Relaxed structures: Ni4Mn3Al

One point defect at a time was put into Ni4Mn3Al: Ni vacancy; Mn-on-Ni antisite. The perfect cell has 32 atoms. Its lattice was held, and the atoms relaxed.

A neutral Ni vacancy in Ni4Mn3Al (Im-3m), 32-atom cell, spin-polarized, relaxed in PBEsol:
{"group": "R-3m", "cell": {"a": 8.106, "c": 19.856}, "sites": [["Al", "6c", 0, 0, 0.1213], ["Al", "6c", 0, 0, 0.3742], ["Mn", "18h", 0.0023, 0.5012, 0.8754], ["Mn", "18h", 0.0097, 0.5048, 0.6259], ["Ni", "3b", 0, 0, 0.5], ["Ni", "6c", 0, 0, 0.2503], ["Ni", "9d", 0, 0.5, 0.5], ["Ni", "9e", 0, 0.5, 0], ["Ni", "18h", 0.0058, 0.5029, 0.2487]]}

A neutral Mn-on-Ni antisite in Ni4Mn3Al (Im-3m), 32-atom cell, spin-polarized, relaxed in PBEsol (doubtful):
{"group": "R-3m", "cell": {"a": 8.106, "c": 19.856}, "sites": [["Al", "6c", 0, 0, 0.1277], ["Al", "6c", 0, 0, 0.3756], ["Mn", "3a", 0, 0, 0], ["Mn", "18h", 0.0002, 0.5001, 0.8753], ["Mn", "18h", 0.0018, 0.5009, 0.6252], ["Ni", "3b", 0, 0, 0.5], ["Ni", "6c", 0, 0, 0.2518], ["Ni", "9d", 0, 0.5, 0.5], ["Ni", "9e", 0, 0.5, 0], ["Ni", "18h", 0.0024, 0.5012, 0.7501]]}
